Crystal record: Zr2CoNi (P21/m)

The starting structure is a calculated one from the Alexandria database (agm005622835).

How was it computed?
Structure relaxed by r2SCAN in our DFT code. Also run on that structure: the hybrid HSE06 (our DFT code). Relaxed separately: PBEsol (our DFT code) and the machine-learned potential PET-OMat-S.

Computing times, on virtual CPUs of a shared AMD EPYC server
Method | k-points | One run
r2SCAN (our DFT code) | 8×9×6 | 1.8 min on 1 CPU
r2SCAN (VASP) | 8×9×6 | not given
PBEsol (our DFT code) | 8×9×6 | 62 s on 1 CPU
r2SCAN+rVV10 (our DFT code) | 8×9×6 | 74 s on 1 CPU
HSE06 (our DFT code) | 8×9×6 | 73 s on 8 CPUs
HSE12 (our DFT code) | 8×9×6 | 82 s on 8 CPUs
PET-OMat-S | n/a | under 1 s on 1 CPU
PBEsol+DMFT (w2dynamics) | 8×8×6 | not given
One run is the wall time to compute the 8-atom cell from scratch, at fixed geometry with those k-points, plus any analysis of its bands, orbitals and charges, which differs between methods. DMFT's k-points and times are for primitive cells, which can have fewer atoms, and one run covers its bands and all the iterations of its loop.

The properties listed below are for a state with no moment on Co or Ni. HSE06 tends to make a metal's bands too wide and its moments too large, so a GGA is often nearer to measurement. The density of states is a broadened average over interpolated bands, and can be 20% or more from the value at the Fermi level itself.

Where are the atoms?
Monoclinic, P21/m (No. 11), with a = 5.218 Å, b = 4.035 Å, c = 6.485 Å, β = 107.8°
Co 2e (0.326, 1/4, 0.710)
Ni 2e (0.334, 1/4, 0.206)
Zr 2e (0.221, 3/4, 0.434), 2e (0.778, 1/4, 0.072)

What does the calculation predict?
Property | r2SCAN | HSE06 | PBEsol | PET-OMat-S
Formation energy (eV/atom) | −0.344 | n/a | −0.428 | −0.424
Volume per atom (Å³) | 16.25 | n/a | 15.87 | 16.47
Bulk modulus (GPa) | n/a | n/a | 154 | 140
Density of states at E_F (states/eV per atom) | 0.81 | 0.66 | 0.84 | n/a
Shear modulus (GPa) | n/a | n/a | 37 | 32
Debye temperature from elasticity (K) | n/a | n/a | 291 | 272
Highest phonon at Γ (cm⁻¹) | n/a | n/a | 223 | 212

It has no band gap in r2SCAN. It has none in HSE06 or HSE12 either. Dynamical mean-field theory (PBEsol+DMFT in w2dynamics; U = 7.3 eV and J = 0.88 eV on Co d; U = 8.5 eV and J = 0.93 eV on Ni d) describes the paramagnet at 600 K. Such results depend on U and J. The paramagnet is a Fermi liquid. It has a mass enhancement of 1.1 and no large unscreened d moment.

What is known of its stability?
At 0 K, PBEsol finds no imaginary vibration at the zone centre.